Relaxed structures: W2MoS6

The amount of Bi in a sheet of W2MoS6 was varied, by putting it in place of one W atom (site 1 of 2) in cells of 27 and 18 atoms. In each cell the atoms and the in-plane lattice relaxed.

A sheet of W2MoS6, relaxed in r2SCAN (VASP):
9
Lattice="8.4237 0.0001 0 -0.6015 3.126 0 0 0 16.1418" pbc="T T F"
S 3.615 0.696 6.514
S 0.604 1.737 6.516
S 6.014 2.778 6.514
W 1.807 0.348 8.071
Mo 7.215 1.388 8.071
W 4.22 2.433 8.071
S 3.615 0.696 9.629
S 0.604 1.737 9.627
S 6.014 2.778 9.629

Bi substituting for W (site 1 of 2) in a sheet of W2MoS6, 16.7% Bi, spin-polarized, relaxed in r2SCAN (VASP):
27
Lattice="1.8667 -9.7006 0 7.4293 6.4596 0 0 0 16.1418" pbc="T T F"
S 2.338 -7.672 6.48
S 1.83 -4.678 6.512
S 1.191 -1.709 6.48
S 6.839 -0.352 6.514
S 3.969 0.764 6.51
S 6.22 2.865 6.514
S 4.968 -5.771 6.568
S 7.421 -3.602 6.555
S 4.338 -2.498 6.568
W 3.027 -6.02 8.071
W 5.576 -3.957 8.071
W 2.443 -2.987 8.071
Mo 7.989 -1.762 8.071
W 5.083 -0.693 8.071
Bi 1.754 0.337 8.071
Mo 7.429 1.43 8.071
W 4.462 2.53 8.071
Mo 6.765 4.601 8.071
S 4.968 -5.771 9.575
S 1.83 -4.678 9.631
S 7.421 -3.602 9.588
S 4.338 -2.498 9.575
S 6.839 -0.352 9.629
S 3.969 0.764 9.633
S 6.22 2.865 9.629
S 2.338 -7.672 9.663
S 1.191 -1.709 9.663

Bi substituting for W (site 1 of 2) in a sheet of W2MoS6, 16.7% Bi, spin-polarized, relaxed in PBEsol (GPAW):
27
Lattice="1.8435 -9.5796 0 7.3392 6.3795 0 0 0 16.1418" pbc="T T F"
S 2.293 -7.585 6.479
S 1.807 -4.619 6.506
S 1.158 -1.685 6.479
S 6.749 -0.338 6.508
S 3.921 0.755 6.499
S 6.142 2.819 6.508
S 4.907 -5.689 6.557
S 7.349 -3.553 6.555
S 4.288 -2.476 6.557
W 3.004 -5.949 8.071
W 5.514 -3.906 8.071
W 2.425 -2.94 8.071
Mo 7.891 -1.723 8.071
W 5.005 -0.699 8.071
Bi 1.774 0.341 8.071
Mo 7.338 1.412 8.071
W 4.389 2.506 8.071
Mo 6.687 4.529 8.071
S 4.907 -5.689 9.586
S 1.807 -4.619 9.637
S 7.349 -3.553 9.588
S 4.288 -2.476 9.586
S 6.749 -0.338 9.635
S 3.921 0.755 9.644
S 6.142 2.819 9.635
S 2.293 -7.585 9.664
S 1.158 -1.685 9.664

Bi substituting for W (site 1 of 2) in a sheet of W2MoS6, 25% Bi, spin-polarized, relaxed in r2SCAN (VASP):
18
Lattice="8.8081 0.0134 0 -1.2482 6.555 0 0 0 16.1418" pbc="T T F"
S 4.084 0.762 6.512
S 0.423 1.948 6.496
S 6.225 2.943 6.52
S -0.093 4.894 6.502
S 3.124 4.037 6.583
S 5.77 6.195 6.561
Bi 1.913 0.401 8.071
Mo 7.461 1.542 8.071
W 4.458 2.603 8.071
W 1.182 3.612 8.071
Mo 6.899 4.648 8.071
W 3.945 5.846 8.071
S 4.084 0.762 9.63
S 0.423 1.948 9.646
S 6.225 2.943 9.622
S 3.124 4.037 9.56
S -0.093 4.894 9.64
S 5.77 6.195 9.582

Bi substituting for W (site 1 of 2) in a sheet of W2MoS6, 25% Bi, spin-polarized, relaxed in PBEsol (GPAW):
18
Lattice="8.6976 0.0107 0 -1.2344 6.481 0 0 0 16.1418" pbc="T T F"
S 4.032 0.756 6.513
S 0.416 1.931 6.494
S 6.151 2.908 6.514
S -0.097 4.832 6.494
S 3.083 3.991 6.574
S 5.699 6.125 6.554
Bi 1.872 0.379 8.071
Mo 7.366 1.519 8.071
W 4.4 2.575 8.071
W 1.182 3.575 8.071
Mo 6.809 4.597 8.071
W 3.891 5.774 8.071
S 4.032 0.756 9.63
S 0.416 1.931 9.649
S 6.151 2.908 9.629
S 3.083 3.991 9.569
S -0.097 4.832 9.648
S 5.699 6.125 9.589
